Relaxed structures: Cu2ZnSiS2Se2

Biaxial strain was applied to Cu2ZnSiS2Se2 in the (001) plane. Positive strain is tensile. Indices refer to the conventional cell of the ordered crystal (Fmm2). On the tetragonal axes of the simpler crystal in which S and Se aren't told apart, (001) is of the type {001}. The atoms and the rest of the lattice relaxed, so that the only stress is the imposed one.

Cu2ZnSiS2Se2 (Fmm2), relaxed in BLYP (VASP):
{"group": "Fmm2", "cell": {"a": 7.782, "b": 7.882, "c": 11.147}, "sites": [["Cu", "8b", 0.25, 0.25, 0.0001], ["S", "8d", 0.2301, 0, 0.614], ["Se", "8c", 0, 0.2356, 0.8604], ["Si", "4a", 0, 0, 0.731], ["Zn", "4a", 0, 0, 0.2331]]}

Cu2ZnSiS2Se2 (Fmm2), -1% biaxial strain in the (001) plane, relaxed in HSE06 (our DFT code):
{"group": "Fmm2", "cell": {"a": 7.489, "b": 7.62, "c": 11.027}, "sites": [["Cu", "8b", 0.25, 0.25, 0.4998], ["S", "8d", 0.2307, 0, 0.6154], ["Se", "8c", 0, 0.2362, 0.8592], ["Si", "4a", 0, 0, 0.7326], ["Zn", "4a", 0, 0, 0.2317]]}

Cu2ZnSiS2Se2 (Fmm2), -1% biaxial strain in the (001) plane, relaxed in PBEsol (our DFT code):
{"group": "Fmm2", "cell": {"a": 7.421, "b": 7.538, "c": 10.822}, "sites": [["Cu", "8b", 0.25, 0.25, 0.0008], ["S", "8d", 0.234, 0, 0.6118], ["Se", "8c", 0, 0.2396, 0.8626], ["Si", "4a", 0, 0, 0.7326], ["Zn", "4a", 0, 0, 0.2302]]}

Cu2ZnSiS2Se2 (Fmm2), -1% biaxial strain in the (001) plane, relaxed in r2SCAN (our DFT code):
{"group": "Fmm2", "cell": {"a": 7.46, "b": 7.577, "c": 10.916}, "sites": [["Cu", "8b", 0.25, 0.25, 0.4995], ["S", "8d", 0.2324, 0, 0.3866], ["Se", "8c", 0, 0.2381, 0.1391], ["Si", "4a", 0, 0, 0.2675], ["Zn", "4a", 0, 0, 0.7692]]}

Cu2ZnSiS2Se2 (Fmm2), -1% biaxial strain in the (001) plane, relaxed in BLYP (VASP):
{"group": "Fmm2", "cell": {"a": 7.706, "b": 7.804, "c": 11.264}, "sites": [["Cu", "8b", 0.25, 0.25, 0], ["S", "8d", 0.2306, 0, 0.3857], ["Se", "8c", 0, 0.2361, 0.1399], ["Si", "4a", 0, 0, 0.2687], ["Zn", "4a", 0, 0, 0.7673]]}

Cu2ZnSiS2Se2 (Fmm2), -2% biaxial strain in the (001) plane, relaxed in HSE06 (our DFT code):
{"group": "Fmm2", "cell": {"a": 7.413, "b": 7.543, "c": 11.154}, "sites": [["Cu", "8b", 0.25, 0.25, 0.0003], ["S", "8d", 0.2312, 0, 0.3843], ["Se", "8c", 0, 0.2367, 0.1411], ["Si", "4a", 0, 0, 0.2672], ["Zn", "4a", 0, 0, 0.7684]]}

Cu2ZnSiS2Se2 (Fmm2), -2% biaxial strain in the (001) plane, relaxed in PBEsol (our DFT code):
{"group": "Fmm2", "cell": {"a": 7.346, "b": 7.462, "c": 10.953}, "sites": [["Cu", "8b", 0.25, 0.25, 0.0006], ["S", "8d", 0.2344, 0, 0.6121], ["Se", "8c", 0, 0.2401, 0.8623], ["Si", "4a", 0, 0, 0.7328], ["Zn", "4a", 0, 0, 0.2302]]}

Cu2ZnSiS2Se2 (Fmm2), -2% biaxial strain in the (001) plane, relaxed in r2SCAN (our DFT code):
{"group": "Fmm2", "cell": {"a": 7.385, "b": 7.5, "c": 11.044}, "sites": [["Cu", "8b", 0.25, 0.25, 0.0003], ["S", "8d", 0.2329, 0, 0.6138], ["Se", "8c", 0, 0.2386, 0.8607], ["Si", "4a", 0, 0, 0.7327], ["Zn", "4a", 0, 0, 0.2307]]}

Cu2ZnSiS2Se2 (Fmm2), -2% biaxial strain in the (001) plane, relaxed in BLYP (VASP):
{"group": "Fmm2", "cell": {"a": 7.628, "b": 7.725, "c": 11.382}, "sites": [["Cu", "8b", 0.25, 0.25, 0.4999], ["S", "8d", 0.2312, 0, 0.6147], ["Se", "8c", 0, 0.2366, 0.8599], ["Si", "4a", 0, 0, 0.7316], ["Zn", "4a", 0, 0, 0.2324]]}

Cu2ZnSiS2Se2 (Fmm2), -3% biaxial strain in the (001) plane, relaxed in HSE06 (our DFT code):
{"group": "Fmm2", "cell": {"a": 7.338, "b": 7.466, "c": 11.28}, "sites": [["Cu", "8b", 0.25, 0.25, 0.0006], ["S", "8d", 0.2317, 0, 0.3839], ["Se", "8c", 0, 0.2372, 0.1413], ["Si", "4a", 0, 0, 0.2669], ["Zn", "4a", 0, 0, 0.7685]]}

Cu2ZnSiS2Se2 (Fmm2), -3% biaxial strain in the (001) plane, relaxed in PBEsol (our DFT code):
{"group": "Fmm2", "cell": {"a": 7.271, "b": 7.385, "c": 11.084}, "sites": [["Cu", "8b", 0.25, 0.25, 0.4997], ["S", "8d", 0.2347, 0, 0.3875], ["Se", "8c", 0, 0.2405, 0.138], ["Si", "4a", 0, 0, 0.267], ["Zn", "4a", 0, 0, 0.7699]]}

Cu2ZnSiS2Se2 (Fmm2), -3% biaxial strain in the (001) plane, relaxed in r2SCAN (our DFT code):
{"group": "Fmm2", "cell": {"a": 7.309, "b": 7.424, "c": 11.172}, "sites": [["Cu", "8b", 0.25, 0.25, 0.4999], ["S", "8d", 0.2334, 0, 0.3858], ["Se", "8c", 0, 0.239, 0.1395], ["Si", "4a", 0, 0, 0.2671], ["Zn", "4a", 0, 0, 0.7693]]}

Cu2ZnSiS2Se2 (Fmm2), -3% biaxial strain in the (001) plane, relaxed in BLYP (VASP):
{"group": "Fmm2", "cell": {"a": 7.55, "b": 7.646, "c": 11.502}, "sites": [["Cu", "8b", 0.25, 0.25, 0.0003], ["S", "8d", 0.2317, 0, 0.3849], ["Se", "8c", 0, 0.2372, 0.1404], ["Si", "4a", 0, 0, 0.2681], ["Zn", "4a", 0, 0, 0.7678]]}

Cu2ZnSiS2Se2 (Fmm2), -3% biaxial strain in the (001) plane, relaxed in LDA (CP2K):
{"group": "Fmm2", "cell": {"a": 7.213, "b": 7.324, "c": 11.024}, "sites": [["Cu", "8b", 0.25, 0.25, 0.0002], ["S", "8d", 0.235, 0, 0.6127], ["Se", "8c", 0, 0.2408, 0.8621], ["Si", "4a", 0, 0, 0.7329], ["Zn", "4a", 0, 0, 0.2301]]}

Cu2ZnSiS2Se2 (Fmm2), -3% biaxial strain in the (001) plane, other dimensions held, relaxed in HSE06 (our DFT code):
{"group": "Fmm2", "cell": {"a": 7.338, "b": 7.466, "c": 10.903}, "sites": [["Cu", "8b", 0.25, 0.25, 0.0002], ["S", "8d", 0.2319, 0, 0.3853], ["Se", "8c", 0, 0.2379, 0.14], ["Si", "4a", 0, 0, 0.2669], ["Zn", "4a", 0, 0, 0.7693]]}

Cu2ZnSiS2Se2 (Fmm2), -3% biaxial strain in the (001) plane, other dimensions held, relaxed in PBEsol (our DFT code):
{"group": "Fmm2", "cell": {"a": 7.271, "b": 7.385, "c": 10.691}, "sites": [["Cu", "8b", 0.25, 0.25, 0.4993], ["S", "8d", 0.2349, 0, 0.3884], ["Se", "8c", 0, 0.2411, 0.1371], ["Si", "4a", 0, 0, 0.2668], ["Zn", "4a", 0, 0, 0.7706]]}

Cu2ZnSiS2Se2 (Fmm2), -3% biaxial strain in the (001) plane, other dimensions held, relaxed in r2SCAN (our DFT code):
{"group": "Fmm2", "cell": {"a": 7.309, "b": 7.424, "c": 10.79}, "sites": [["Cu", "8b", 0.25, 0.25, 0.4996], ["S", "8d", 0.2336, 0, 0.3869], ["Se", "8c", 0, 0.2396, 0.1385], ["Si", "4a", 0, 0, 0.267], ["Zn", "4a", 0, 0, 0.7701]]}

Cu2ZnSiS2Se2 (Fmm2), -3% biaxial strain in the (001) plane, other dimensions held, relaxed in BLYP (VASP):
{"group": "Fmm2", "cell": {"a": 7.55, "b": 7.646, "c": 11.146}, "sites": [["Cu", "8b", 0.25, 0.25, 0.0001], ["S", "8d", 0.2319, 0, 0.3859], ["Se", "8c", 0, 0.2376, 0.1393], ["Si", "4a", 0, 0, 0.268], ["Zn", "4a", 0, 0, 0.7684]]}
